Relaxed structures: FeTeSe

In FeTeSe, every Fe atom was replaced by Ru or Os. Each began in the structure of FeTeSe, and the atoms and the lattice relaxed within its symmetry.

FeTeSe (Pmn21), relaxed in PBEsol:
{"group": "Pmn2_1", "cell": {"a": 3.703, "b": 5.928, "c": 4.951}, "sites": [["Fe", "2a", 0, 0.7378, 0.9953], ["Se", "2a", 0, 0.3903, 0.2253], ["Te", "2a", 0, 0.1188, 0.7794]]}

RuTeSe (Pmn21), relaxed in PBEsol:
{"group": "Pmn2_1", "cell": {"a": 3.893, "b": 6.163, "c": 5.057}, "sites": [["Ru", "2a", 0, 0.7405, 0.9971], ["Se", "2a", 0, 0.384, 0.2174], ["Te", "2a", 0, 0.1237, 0.7855]]}

OsTeSe (Pmn21), relaxed in PBEsol:
{"group": "Pmn2_1", "cell": {"a": 3.94, "b": 6.176, "c": 5.049}, "sites": [["Os", "2a", 0, 0.7402, 0.9973], ["Se", "2a", 0, 0.3842, 0.2205], ["Te", "2a", 0, 0.1229, 0.7822]]}

OsTeSe (Pmn21), held on the lattice of FeTeSe, relaxed in PBEsol:
{"group": "Pmn2_1", "cell": {"a": 3.703, "b": 5.928, "c": 4.951}, "sites": [["Os", "2a", 0, 0.7384, 0.9945], ["Se", "2a", 0, 0.3823, 0.2144], ["Te", "2a", 0, 0.1247, 0.7912]]}
